Relaxed structures: CrZr2TaC4

One point defect at a time was put into CrZr2TaC4: C vacancy (next to 1 Cr, 1 Ta and 4 Zr); Cr vacancy. The perfect cell has 32 atoms. Its lattice was held, and the atoms relaxed.

CrZr2TaC4 (Cmmm), spin-polarized, relaxed in r2SCAN:
{"group": "Cmmm", "cell": {"a": 6.407, "b": 9.051, "c": 3.236}, "sites": [["C", "4h", 0.2489, 0, 0.5], ["C", "4i", 0, 0.2467, 0], ["Cr", "2b", 0, 0.5, 0], ["Ta", "2a", 0, 0, 0], ["Zr", "4f", 0.25, 0.25, 0.5]]}

CrZr2TaC4 (Cmmm), spin-polarized, relaxed in PBEsol:
{"group": "Cmmm", "cell": {"a": 6.313, "b": 8.913, "c": 3.212}, "sites": [["C", "4h", 0.2448, 0.5, 0.5], ["C", "4i", 0, 0.2499, 0], ["Cr", "2b", 0, 0.5, 0], ["Ta", "2a", 0, 0, 0], ["Zr", "4f", 0.25, 0.25, 0.5]]}

A neutral C vacancy (next to 1 Cr, 1 Ta and 4 Zr) in CrZr2TaC4 (Cmmm), 32-atom cell, spin-polarized, relaxed in r2SCAN:
{"group": "Fmm2", "cell": {"a": 6.472, "b": 12.813, "c": 18.102}, "sites": [["C", "4a", 0, 0, 0.3767], ["C", "4a", 0, 0, 0.624], ["C", "4a", 0, 0, 0.8766], ["C", "8c", 0, 0.247, 0.626], ["C", "8c", 0, 0.2497, 0.3737], ["C", "16e", 0.2457, 0.1228, 0.0004], ["C", "16e", 0.2463, 0.1243, 0.2494], ["Cr", "4a", 0, 0, 0.2591], ["Cr", "4a", 0, 0, 0.7493], ["Cr", "8c", 0, 0.2497, 0.0001], ["Ta", "4a", 0, 0, 0.5001], ["Ta", "4a", 0, 0, 0.9914], ["Ta", "8c", 0, 0.2461, 0.2505], ["Zr", "16e", 0.2458, 0.1266, 0.6248], ["Zr", "16e", 0.2491, 0.1261, 0.3747]]}

A neutral C vacancy (next to 1 Cr, 1 Ta and 4 Zr) in CrZr2TaC4 (Cmmm), 32-atom cell, spin-polarized, relaxed in PBEsol:
{"group": "Fmm2", "cell": {"a": 6.423, "b": 12.626, "c": 17.825}, "sites": [["C", "4a", 0, 0, 0.3743], ["C", "4a", 0, 0, 0.6255], ["C", "4a", 0, 0, 0.8748], ["C", "8c", 0, 0.2467, 0.6248], ["C", "8c", 0, 0.25, 0.8754], ["C", "16e", 0.2458, 0.1205, 0.2496], ["C", "16e", 0.2469, 0.1261, 0.0002], ["Cr", "4a", 0, 0, 0.2614], ["Cr", "4a", 0, 0, 0.7497], ["Cr", "8c", 0, 0.2489, 0.9997], ["Ta", "4a", 0, 0, 0.5004], ["Ta", "4a", 0, 0, 0.9919], ["Ta", "8c", 0, 0.2471, 0.2502], ["Zr", "16e", 0.2476, 0.126, 0.6246], ["Zr", "16e", 0.2496, 0.1263, 0.3749]]}

A neutral Cr vacancy in CrZr2TaC4 (Cmmm), 32-atom cell, spin-polarized, relaxed in r2SCAN:
{"group": "Fmm2", "cell": {"a": 6.472, "b": 18.102, "c": 12.813}, "sites": [["C", "8b", 0.25, 0.25, 0.1229], ["C", "8b", 0.25, 0.25, 0.3733], ["C", "8c", 0, 0.1208, 0.7449], ["C", "8c", 0, 0.1231, 0.9977], ["C", "8c", 0, 0.1249, 0.4962], ["C", "8c", 0, 0.1356, 0.2464], ["C", "8d", 0.2216, 0, 0.6281], ["C", "8d", 0.2416, 0, 0.8895], ["Cr", "4a", 0, 0, 0.7209], ["Cr", "8c", 0, 0.2495, 0.4949], ["Ta", "4a", 0, 0, 0.4919], ["Ta", "4a", 0, 0, 0.9994], ["Ta", "8c", 0, 0.2495, 0.7495], ["Zr", "16e", 0.2477, 0.1265, 0.1226], ["Zr", "16e", 0.2483, 0.1221, 0.3711]]}

A neutral Cr vacancy in CrZr2TaC4 (Cmmm), 32-atom cell, spin-polarized, relaxed in PBEsol:
{"group": "Fmm2", "cell": {"a": 6.423, "b": 17.825, "c": 12.626}, "sites": [["C", "8b", 0.25, 0.25, 0.1209], ["C", "8b", 0.25, 0.25, 0.3787], ["C", "8c", 0, 0.1213, 0.7455], ["C", "8c", 0, 0.1259, 0.997], ["C", "8c", 0, 0.1267, 0.496], ["C", "8c", 0, 0.1345, 0.2466], ["C", "8d", 0.2246, 0, 0.6282], ["C", "8d", 0.24, 0, 0.886], ["Cr", "4a", 0, 0, 0.7247], ["Cr", "8c", 0, 0.25, 0.4928], ["Ta", "4a", 0, 0, 0.0024], ["Ta", "4a", 0, 0, 0.4916], ["Ta", "8c", 0, 0.2484, 0.7484], ["Zr", "16e", 0.2478, 0.1263, 0.1224], ["Zr", "16e", 0.2486, 0.1225, 0.3713]]}
